Relaxed structures: ScPd14Ag

One point defect at a time was put into ScPd14Ag: Pd vacancy (site 1 of 5); Sc-on-Pd antisite (site 3 of 5); Pd vacancy (site 4 of 5). The perfect cell has 32 atoms. Its lattice was held, and the atoms relaxed.

ScPd14Ag (P4/mmm), relaxed in r2SCAN:
{"group": "P4/mmm", "cell": {"a": 5.558, "c": 7.888}, "sites": [["Ag", "1c", 0.5, 0.5, 0], ["Pd", "1b", 0, 0, 0.5], ["Pd", "1d", 0.5, 0.5, 0.5], ["Pd", "2e", 0, 0.5, 0.5], ["Pd", "2f", 0, 0.5, 0], ["Pd", "8r", 0.2485, 0.2485, 0.2509], ["Sc", "1a", 0, 0, 0]]}

ScPd14Ag (P4/mmm), relaxed in PBEsol:
{"group": "P4/mmm", "cell": {"a": 5.506, "c": 7.835}, "sites": [["Ag", "1c", 0.5, 0.5, 0], ["Pd", "1b", 0, 0, 0.5], ["Pd", "1d", 0.5, 0.5, 0.5], ["Pd", "2e", 0, 0.5, 0.5], ["Pd", "2f", 0, 0.5, 0], ["Pd", "8r", 0.2488, 0.2488, 0.2514], ["Sc", "1a", 0, 0, 0]]}

A neutral Pd vacancy (site 1 of 5) in ScPd14Ag (P4/mmm), 32-atom cell, relaxed in r2SCAN:
{"group": "I4/mmm", "cell": {"a": 7.861, "c": 15.775}, "sites": [["Ag", "4d", 0, 0.5, 0.25], ["Pd", "2b", 0, 0, 0.5], ["Pd", "4c", 0, 0.5, 0], ["Pd", "8f", 0.25, 0.25, 0.25], ["Pd", "8h", 0.2476, 0.2476, 0], ["Pd", "16n", 0, 0.2442, 0.1222], ["Pd", "16n", 0, 0.2499, 0.3762], ["Sc", "4e", 0, 0, 0.2517]]}

A neutral Pd vacancy (site 1 of 5) in ScPd14Ag (P4/mmm), 32-atom cell, relaxed in PBEsol:
{"group": "I4/mmm", "cell": {"a": 7.787, "c": 15.67}, "sites": [["Ag", "4d", 0, 0.5, 0.25], ["Pd", "2b", 0, 0, 0.5], ["Pd", "4c", 0, 0.5, 0], ["Pd", "8f", 0.25, 0.25, 0.25], ["Pd", "8h", 0.2475, 0.2475, 0], ["Pd", "16n", 0, 0.2448, 0.1221], ["Pd", "16n", 0, 0.2502, 0.3765], ["Sc", "4e", 0, 0, 0.2515]]}

A neutral Sc-on-Pd antisite (site 3 of 5) in ScPd14Ag (P4/mmm), 32-atom cell, relaxed in r2SCAN:
{"group": "Fmmm", "cell": {"a": 11.117, "b": 11.117, "c": 15.775}, "sites": [["Ag", "8c", 0, 0.25, 0.25], ["Pd", "4b", 0, 0, 0.5], ["Pd", "8e", 0.25, 0.25, 0], ["Pd", "8f", 0.25, 0.25, 0.25], ["Pd", "8g", 0.2489, 0, 0], ["Pd", "8h", 0, 0.2492, 0], ["Pd", "8i", 0, 0, 0.2492], ["Pd", "32p", 0.1257, 0.1251, 0.1242], ["Pd", "32p", 0.1258, 0.1239, 0.3758], ["Sc", "4a", 0, 0, 0], ["Sc", "8d", 0.25, 0, 0.25]]}

A neutral Sc-on-Pd antisite (site 3 of 5) in ScPd14Ag (P4/mmm), 32-atom cell, relaxed in PBEsol:
{"group": "Fmmm", "cell": {"a": 11.013, "b": 11.013, "c": 15.67}, "sites": [["Ag", "8c", 0, 0.25, 0.25], ["Pd", "4b", 0, 0, 0.5], ["Pd", "8e", 0.25, 0.25, 0], ["Pd", "8f", 0.25, 0.25, 0.25], ["Pd", "8g", 0.2494, 0, 0], ["Pd", "8h", 0, 0.2497, 0], ["Pd", "8i", 0, 0, 0.2491], ["Pd", "32p", 0.1255, 0.124, 0.3759], ["Pd", "32p", 0.1258, 0.1254, 0.1241], ["Sc", "4a", 0, 0, 0], ["Sc", "8d", 0.25, 0, 0.25]]}

A neutral Pd vacancy (site 4 of 5) in ScPd14Ag (P4/mmm), 32-atom cell, relaxed in r2SCAN:
{"group": "Fmmm", "cell": {"a": 11.117, "b": 11.117, "c": 15.775}, "sites": [["Ag", "8h", 0, 0.242, 0], ["Pd", "4b", 0, 0, 0.5], ["Pd", "8c", 0, 0.25, 0.25], ["Pd", "8d", 0.25, 0, 0.25], ["Pd", "8e", 0.25, 0.25, 0], ["Pd", "8f", 0.25, 0.25, 0.25], ["Pd", "8i", 0, 0, 0.2526], ["Pd", "32p", 0.1239, 0.1223, 0.1256], ["Pd", "32p", 0.1267, 0.1251, 0.3764], ["Sc", "8g", 0.2377, 0, 0]]}

A neutral Pd vacancy (site 4 of 5) in ScPd14Ag (P4/mmm), 32-atom cell, relaxed in PBEsol:
{"group": "Fmmm", "cell": {"a": 11.013, "b": 11.013, "c": 15.67}, "sites": [["Ag", "8h", 0, 0.2419, 0], ["Pd", "4b", 0, 0, 0.5], ["Pd", "8c", 0, 0.25, 0.25], ["Pd", "8d", 0.25, 0, 0.25], ["Pd", "8e", 0.25, 0.25, 0], ["Pd", "8f", 0.25, 0.25, 0.25], ["Pd", "8i", 0, 0, 0.2524], ["Pd", "32p", 0.124, 0.1228, 0.1261], ["Pd", "32p", 0.1264, 0.1251, 0.3761], ["Sc", "8g", 0.2372, 0, 0]]}
